Computed properties of Fe8Ni2In3Ga (Pm)

This crystal was modelled from Fe4NiGa2 (R-3m) by replacing 75% of the Ga by In in an ordered pattern.

How was it computed?
PBEsol: plane-wave DFT (VASP), gave the structure
PET-OMat-S: machine-learned potential, relaxed for itself
SOGGA11: plane-wave DFT (VASP), at the PBEsol geometry

Computing times, on virtual CPUs of a shared Intel Xeon server
Method | k-points | One run
PBEsol (VASP) | 7×5×5 | not given
SOGGA11 (VASP) | 7×5×5 | not given
PET-OMat-S | n/a | under 1 s on 1 CPU
PBEsol+DMFT (w2dynamics) | 8×6×6 | 33 min on 16 CPUs
One run is the wall time to compute the 14-atom cell from scratch, at fixed geometry with those k-points, plus any analysis of its bands, orbitals and charges, which differs between methods. DMFT's k-points and times are for primitive cells, which can have fewer atoms, and one run covers its bands and all the iterations of its loop.

SOGGA11 is a GGA of the Minnesota family, which keeps the gradient expansion to second order and was otherwise fitted to molecules. The spins were started parallel, and another order may lie lower.

Where are the atoms?
Monoclinic, Pm (No. 6), with a = 6.590 Å, b = 4.117 Å, c = 7.160 Å, β = 111.0°
Fe 1a (0.420, 0, 0.143), 1b (0.419, 1/2, 0.637), 1b (0.572, 1/2, 0.358), 1a (0.581, 0, 0.860), 1b (0.313, 1/2, 0.948), 1a (0.302, 0, 0.426), 1a (0.669, 0, 0.556), 1b (0.679, 1/2, 0.060)
Ni 1a (0.020, 0, 0.019), 1b (0.009, 1/2, 0.489)
In 1a (0.844, 0, 0.281), 1b (0.849, 1/2, 0.784), 1a (0.156, 0, 0.718)
Ga 1b (0.166, 1/2, 0.222)

What does the calculation predict?
Formation energy (eV/atom): PBEsol gives 0.009, PET-OMat-S gives 0.030
Spin moment per atom (μB): PBEsol gives 1.30, SOGGA11 gives 1.24
Volume per atom (Å³): PBEsol gives 12.95, PET-OMat-S gives 13.59
Bulk modulus (GPa): PET-OMat-S gives 123

It has no band gap in PBEsol, and the states at the Fermi level are mainly Fe d. Dynamical mean-field theory (PBEsol+DMFT in w2dynamics; U = 6.6 eV and J = 0.82 eV on Fe d; U = 8.5 eV and J = 0.93 eV on Ni d) describes the paramagnet at 600 K. Such results depend on U and J. The paramagnet is a bad metal, in which d electrons of Fe scatter too strongly to form quasiparticles, so it has no mass enhancement. It has unscreened d moments of up to 2.1 μB.

What is known of its stability?
At 0 K, PET-OMat-S finds no imaginary vibration in a supercell of 56 atoms. Its PBEsol energy of mixing from Fe4NiGa2 and Fe4NiIn2 in the R-3m structure is +12 meV/atom.